Tetragonal Pb3HgSnS5 from first principles

Pb3HgSnS5 was derived from Pb3CdSnS5 (I4mm; itself made from Pb4SnS5 by substitution) by replacing Cd by Hg.

The geometry is from PBEsol (VASP, 450 eV cutoff) under symmetry constraints. Values from the machine-learned potential PET-OMAD-S follow a separate relaxation.

Computing times, on virtual CPUs of a shared server
Method | k-points | One run
PBEsol (VASP) | 6×6×6 | 5 min on 1 CPU
r2SCAN (VASP) | 6×6×6 | 5.5 min on 4 CPUs
HSEsol (VASP) | 3×3×3 | 3.8 min on 4 CPUs
PET-OMAD-S | n/a | under 1 s on 1 CPU
One run is the wall time to compute the 10-atom cell from scratch, at fixed geometry with those k-points, plus any analysis of its bands, orbitals and charges, which differs between methods.

A machine-learned potential finds that this structure, once disturbed, distorts and gains at least 20 meV per atom. The formation energy's elemental references include the S8 molecule.

data_Pb3HgSnS5
_symmetry_space_group_name_H-M 'I4mm'
_symmetry_Int_Tables_number 107
_cell_length_a 4.122
_cell_length_b 4.122
_cell_length_c 28.697
_cell_angle_alpha 90
_cell_angle_beta 90
_cell_angle_gamma 90
loop_
_atom_site_label
_atom_site_fract_x
_atom_site_fract_y
_atom_site_fract_z
S1 0 0 0.4934
S2 0 0 0.3078
S3 0 0 0.9024
S4 0 0 0.1007
S5 0 0 0.6997
Hg1 0 0 0.3998
Sn1 0 0 0.9941
Pb1 0 0 0.5983
Pb2 0 0 0.1997
Pb3 0 0 0.804

Sn has 6 S at 2.63 to 3.06 Å; Hg has 6 S at 2.64 to 2.92 Å; Pb has 6 S at 2.82 to 3.10 Å.

Formation energy (eV/atom): PBEsol gives −0.419, PET-OMAD-S gives −0.426
Volume per atom (Å³): PBEsol gives 24.38, PET-OMAD-S gives 24.36

It has no band gap in PBEsol.

At 0 K, PET-OMAD-S finds it unstable, with imaginary vibration at the zone centre (down to 59i cm⁻¹).